Tetragonal Mn8FeCoZn2 from first principles

This crystal was derived from Ti4FeZn (P4/mmm) by replacing Ti by Hf, then replacing 50% of the Fe by Co in an ordered pattern, then replacing Hf by Mn.

PBEsol: plane-wave DFT (our DFT code), gave the structure
PET-OMat-S: machine-learned potential, relaxed for itself

Computing times, on virtual CPUs of a shared AMD EPYC server
Method | k-points | One run
PBEsol (our DFT code) | 7×7×7 | 1.7 min on 1 CPU
mBEEF (VASP) | 7×7×7 | not given
PET-OMat-S | n/a | under 1 s on 1 CPU
One run is the wall time to compute the 12-atom cell from scratch, at fixed geometry with those k-points, plus any analysis of its bands, orbitals and charges, which differs between methods.

The cell's proportions changed by 22% as it relaxed. The formation energy's elemental references include antiferromagnetic fcc Mn. Bulk Mn8FeCoZn2 was computed with parallel spins. At its relaxed geometry under PBEsol, the lower of two antiparallel starts ends about 15 meV per magnetic atom lower, so the moment, gap and stability given are not the ground state's.

The crystal is tetragonal (I4/mmm). Its primitive cell in extended XYZ format, in Å:
12
Lattice="-2.5056 2.5056 0 -2.5056 -2.5056 0 2.5056 0 10.5537" pbc="T T T"
Mn 0 0 3.36
Mn -2.506 0 3.349
Mn 0 0 7.204
Mn -2.506 0 7.194
Mn -1.253 -1.253 1.683
Mn -1.253 1.253 1.683
Mn -1.253 -1.253 8.871
Mn -1.253 1.253 8.871
Co 0 0 0
Fe -2.506 0 0
Zn -1.253 -1.253 5.277
Zn -1.253 1.253 5.277

Formation energy (eV/atom): PET-OMat-S gives 0.038
Volume per atom (Å³): PET-OMat-S gives 12.06
Bulk modulus (GPa): PET-OMat-S gives 108

r2SCAN in our DFT code has no result, as it relaxes the crystal to another structure.

At 0 K, PBEsol finds no imaginary vibration at the zone centre. In PBEsol it is unstable against its elements.